Relaxed structures: YIrGa

Films of YIrGa with (001) faces were cut to different thicknesses. Each has the bulk's composition, and bare surfaces. The in-plane lattice was held at the bulk's, and all atoms relaxed.

YIrGa (Pnma), relaxed in r2SCAN:
{"group": "Pnma", "cell": {"a": 6.856, "b": 4.308, "c": 7.703}, "sites": [["Ga", "4c", 0.1576, 0.25, 0.4296], ["Ir", "4c", 0.2264, 0.75, 0.6092], ["Y", "4c", 0.0216, 0.25, 0.8111]]}

YIrGa (Pnma), relaxed in PBEsol:
{"group": "Pnma", "cell": {"a": 6.775, "b": 4.266, "c": 7.696}, "sites": [["Ga", "4c", 0.1566, 0.25, 0.4305], ["Ir", "4c", 0.2282, 0.75, 0.6107], ["Y", "4c", 0.0228, 0.25, 0.8116]]}

YIrGa (Pnma), relaxed in r2SCAN+SOC:
{"group": "Pnma", "cell": {"a": 6.86, "b": 4.315, "c": 7.678}, "sites": [["Ga", "4c", 0.1601, 0.25, 0.4285], ["Ir", "4c", 0.225, 0.75, 0.607], ["Y", "4c", 0.0194, 0.25, 0.8096]]}

The (001) surface of YIrGa (Pnma), 3.8 Å film, relaxed in r2SCAN:
6
Lattice="6.8547 0 0 0 4.3076 0 0 0 15.899" pbc="T T F"
Y 3.997 3.231 6.736
Ga 0.785 1.077 6.926
Ir 1.498 3.231 7.916
Ir 5.357 1.077 7.983
Ga 6.069 3.231 8.973
Y 2.858 1.077 9.163

The (001) surface of YIrGa (Pnma), 3.8 Å film, relaxed in PBEsol:
6
Lattice="6.7751 0 0 0 4.2664 0 0 0 15.899" pbc="T T F"
Y 3.951 3.2 6.734
Ga 0.783 1.067 6.899
Ir 1.491 3.2 7.925
Ir 5.284 1.067 7.974
Ga 5.992 3.2 9
Y 2.825 1.067 9.165

The (001) surface of YIrGa (Pnma), 3.8 Å film, relaxed in r2SCAN+SOC:
6
Lattice="6.8606 0 0 0 4.3155 0 0 0 15.899" pbc="T T F"
Y 4.003 3.237 6.743
Ga 0.789 1.079 6.926
Ir 1.487 3.237 7.908
Ir 5.373 1.079 7.991
Ga 6.072 3.237 8.973
Y 2.858 1.079 9.156

The (001) surface of YIrGa (Pnma), 7.7 Å film, relaxed in r2SCAN:
12
Lattice="6.8547 0 0 0 4.3076 0 0 0 19.7468" pbc="T T F"
Y 3.566 3.231 6.58
Ga 0.998 1.077 7.349
Ir 5.319 1.077 7.402
Ir 1.516 3.231 8.526
Ga 5.723 3.231 8.681
Y 3.441 1.077 9.369
Y 0.014 1.077 10.378
Ga 2.296 3.231 11.065
Ir 4.944 3.231 11.221
Ir 1.892 1.077 12.345
Ga 4.425 1.077 12.398
Y 0.139 3.231 13.167

The (001) surface of YIrGa (Pnma), 7.7 Å film, relaxed in PBEsol:
12
Lattice="6.7751 0 0 0 4.2664 0 0 0 19.7468" pbc="T T F"
Y 3.435 3.2 6.585
Ir 5.194 1.067 7.316
Ga 0.963 1.067 7.38
Ir 1.558 3.2 8.629
Ga 5.711 3.2 8.57
Y 3.465 1.067 9.382
Y 0.077 1.067 10.365
Ir 4.946 3.2 11.118
Ga 2.323 3.2 11.177
Ir 1.806 1.067 12.43
Ga 4.351 1.067 12.367
Y 0.047 3.2 13.162

The (001) surface of YIrGa (Pnma), 7.7 Å film, relaxed in r2SCAN+SOC:
12
Lattice="6.8606 0 0 0 4.3155 0 0 0 19.7468" pbc="T T F"
Y 3.572 3.237 6.588
Ga 1.007 1.079 7.358
Ir 5.335 1.079 7.408
Ir 1.509 3.237 8.523
Ga 5.716 3.237 8.691
Y 3.443 1.079 9.373
Y 0.012 1.079 10.374
Ga 2.285 3.237 11.055
Ir 4.939 3.237 11.223
Ir 1.905 1.079 12.339
Ga 4.437 1.079 12.388
Y 0.142 3.237 13.159

The (001) surface of YIrGa (Pnma), 11.5 Å film, relaxed in r2SCAN:
18
Lattice="6.8547 0 0 0 4.3076 0 0 0 23.5946" pbc="T T F"
Y 3.485 3.231 6.597
Ir 5.263 1.077 7.311
Ga 0.98 1.077 7.407
Ir 1.544 3.231 8.596
Ga 5.767 3.231 8.554
Y 3.526 1.077 9.434
Y 0.079 1.077 10.371
Ir 4.963 3.231 11.055
Ga 2.298 3.231 11.167
Ga 4.557 1.077 12.428
Ir 1.892 1.077 12.54
Y 6.775 3.231 13.224
Y 3.329 3.231 14.16
Ga 1.088 1.077 15.04
Ir 5.311 1.077 14.999
Ga 5.874 3.231 16.188
Ir 1.591 3.231 16.283
Y 3.369 1.077 16.997

The (001) surface of YIrGa (Pnma), 11.5 Å film, relaxed in PBEsol:
18
Lattice="6.7751 0 0 0 4.2664 0 0 0 23.5946" pbc="T T F"
Y 3.427 3.2 6.609
Ir 5.183 1.067 7.291
Ga 0.965 1.067 7.409
Ga 5.727 3.2 8.53
Ir 1.559 3.2 8.644
Y 3.507 1.067 9.434
Y 0.106 1.067 10.375
Ir 4.929 3.2 11.02
Ga 2.291 3.2 11.195
Ga 4.484 1.067 12.4
Ir 1.846 1.067 12.574
Y 6.669 3.2 13.219
Y 3.268 3.2 14.161
Ir 5.216 1.067 14.951
Ga 1.048 1.067 15.064
Ga 5.81 3.2 16.186
Ir 1.592 3.2 16.304
Y 3.348 1.067 16.985

The (001) surface of YIrGa (Pnma), 11.5 Å film, relaxed in r2SCAN+SOC:
18
Lattice="6.8606 0 0 0 4.3155 0 0 0 23.5946" pbc="T T F"
Y 3.512 3.237 6.612
Ir 5.292 1.079 7.342
Ga 0.993 1.079 7.41
Ir 1.529 3.237 8.583
Ga 5.752 3.237 8.595
Y 3.509 1.079 9.445
Y 0.063 1.079 10.366
Ga 2.277 3.237 11.147
Ir 4.945 3.237 11.083
Ga 4.584 1.079 12.448
Ir 1.916 1.079 12.512
Y 6.798 3.237 13.228
Y 3.351 3.237 14.149
Ga 1.109 1.079 14.999
Ir 5.332 1.079 15.012
Ga 5.867 3.237 16.185
Ir 1.568 3.237 16.253
Y 3.348 1.079 16.983

The (001) surface of YIrGa (Pnma), 15.4 Å film, relaxed in r2SCAN:
24
Lattice="6.8547 0 0 0 4.3076 0 0 0 27.4424" pbc="T T F"
Y 3.486 3.231 6.597
Ir 5.262 1.077 7.29
Ga 0.982 1.077 7.437
Ga 5.806 3.231 8.519
Ir 1.568 3.231 8.625
Y 3.544 1.077 9.427
Y 0.113 1.077 10.412
Ir 4.981 3.231 10.996
Ga 2.305 3.231 11.207
Ga 4.509 1.077 12.367
Ir 1.865 1.077 12.596
Y 6.706 3.231 13.296
Y 3.279 3.231 14.147
Ir 5.292 1.077 14.847
Ga 1.082 1.077 15.076
Ga 5.733 3.231 16.235
Ir 1.554 3.231 16.446
Y 3.541 1.077 17.031
Y 0.117 1.077 18.015
Ir 4.996 3.231 18.818
Ga 2.378 3.231 18.924
Ga 4.409 1.077 20.005
Ir 1.835 1.077 20.152
Y 0.059 3.231 20.845

The (001) surface of YIrGa (Pnma), 15.4 Å film, relaxed in PBEsol:
24
Lattice="6.7751 0 0 0 4.2664 0 0 0 27.4424" pbc="T T F"
Y 3.428 3.2 6.61
Ir 5.181 1.067 7.282
Ga 0.964 1.067 7.432
Ga 5.746 3.2 8.513
Ir 1.568 3.2 8.661
Y 3.511 1.067 9.429
Y 0.124 1.067 10.41
Ir 4.934 3.2 10.982
Ga 2.29 3.2 11.223
Ga 4.45 1.067 12.36
Ir 1.834 1.067 12.612
Y 6.62 3.2 13.284
Y 3.232 3.2 14.159
Ir 5.222 1.067 14.83
Ga 1.063 1.067 15.082
Ga 5.677 3.2 16.22
Ir 1.547 3.2 16.46
Y 3.512 1.067 17.033
Y 0.124 1.067 18.013
Ir 4.956 3.2 18.782
Ga 2.358 3.2 18.93
Ga 4.352 1.067 20.011
Ir 1.793 1.067 20.161
Y 0.04 3.2 20.832

The (001) surface of YIrGa (Pnma), 15.4 Å film, relaxed in r2SCAN+SOC:
24
Lattice="6.8606 0 0 0 4.3155 0 0 0 27.4424" pbc="T T F"
Y 3.513 3.237 6.618
Ir 5.292 1.079 7.322
Ga 0.996 1.079 7.449
Ir 1.56 3.237 8.624
Ga 5.797 3.237 8.56
Y 3.533 1.079 9.445
Y 0.095 1.079 10.412
Ir 4.969 3.237 11.028
Ga 2.286 3.237 11.199
Ga 4.526 1.079 12.38
Ir 1.873 1.079 12.581
Y 6.724 3.237 13.307
Y 3.294 3.237 14.135
Ir 5.303 1.079 14.862
Ga 1.096 1.079 15.063
Ga 5.716 3.237 16.243
Ir 1.538 3.237 16.414
Y 3.526 1.079 17.03
Y 0.102 1.079 17.998
Ir 4.99 3.237 18.818
Ga 2.367 3.237 18.882
Ga 4.426 1.079 19.994
Ir 1.861 1.079 20.121
Y 0.083 3.237 20.824
